Relaxed structures: BaBiO3

In BaBiO3, every O atom was replaced by S or Se. Each began in the structure of BaBiO3, and the atoms and the lattice relaxed within its symmetry.

BaBiO3 (P-1), relaxed in PBEsol (VASP):
{"group": "P-1", "cell": {"a": 6.117, "b": 6.119, "c": 6.148, "alpha": 119.43, "beta": 90.36, "gamma": 119.91}, "sites": [["Ba", "2i", 0.2496, 0.492, 0.7399], ["Bi", "1a", 0, 0, 0], ["Bi", "1f", 0.5, 0, 0.5], ["O", "2i", 0.2093, 0.9954, 0.6929], ["O", "2i", 0.2637, 0.9243, 0.1792], ["O", "2i", 0.2994, 0.5161, 0.3034]]}
